Relaxed structures: InGaAlSb3

One point defect at a time was put into InGaAlSb3: In vacancy; Sb interstitial. The perfect cell has 30 atoms. Its lattice was held, and the atoms relaxed.

A neutral In vacancy in InGaAlSb3 (Imm2), 30-atom cell, relaxed in PBEsol (VASP):
29
Lattice="8.8764 -4.4452 0 4.4382 8.8903 0 6.6573 2.2226 9.3562" pbc="T T T"
Sb 2.262 -0.094 1.439
Sb 11.095 0 1.443
Sb 11.053 4.539 1.439
Sb 6.678 0.462 1.549
Sb 6.637 3.983 1.549
In 6.609 6.449 3.075
In 11.144 6.886 3.075
In 11.306 -2.268 3.157
In 10.885 2.268 3.157
Sb 4.91 2.21 4.657
Sb 8.405 2.235 4.657
Sb 13.221 2.176 4.802
Sb 8.876 6.668 4.787
Sb 13.408 6.714 4.802
Al 8.806 4.399 6.247
Al 8.946 8.937 6.247
Al 13.327 -0.096 6.275
Al 8.864 0.096 6.275
Al 13.315 4.445 6.274
Sb 11.095 0 7.816
Sb 11.05 4.413 7.758
Sb 15.579 4.477 7.758
Sb 15.504 0.035 7.856
Sb 11.126 8.855 7.856
Ga 6.657 2.223 9.331
Ga 11.182 2.241 9.33
Ga 15.499 2.291 9.341
Ga 11.13 6.599 9.341
Ga 15.447 6.65 9.33

A neutral Sb interstitial in InGaAlSb3 (Imm2), 30-atom cell, spin-polarized, relaxed in PBEsol (VASP):
31
Lattice="8.8764 -4.4452 0 4.4382 8.8903 0 6.6573 2.2226 9.3562" pbc="T T T"
Ga 4.451 -0.024 0.054
Ga 4.441 4.381 0.053
Sb 2.16 -0.095 1.416
Sb 6.733 -0.085 1.42
Sb 11.038 -0.002 1.422
Sb 6.732 4.453 1.416
Sb 11.103 4.402 1.518
In 10.908 -2.276 3.056
In 6.863 2.188 3.055
In 11.151 2.17 3.201
In 6.665 6.624 3.204
In 11.059 6.635 3.201
Sb 4.458 0.746 4.042
Sb 4.437 3.612 4.043
Sb 8.925 2.098 4.898
Sb 13.347 2.421 4.928
Sb 8.861 6.383 4.927
Sb 13.284 6.705 4.898
Al 8.885 -0.043 6.422
Al 13.329 0.2 6.438
Al 8.903 4.234 6.422
Al 13.305 4.57 6.423
Al 8.879 8.604 6.438
Sb 15.548 -0.098 7.857
Sb 11.117 0.008 7.891
Sb 11.104 4.401 7.923
Sb 15.537 4.457 7.857
Sb 11.091 8.796 7.892
Ga 15.543 2.179 9.237
Ga 19.909 6.577 9.335
Ga 15.611 6.673 9.335
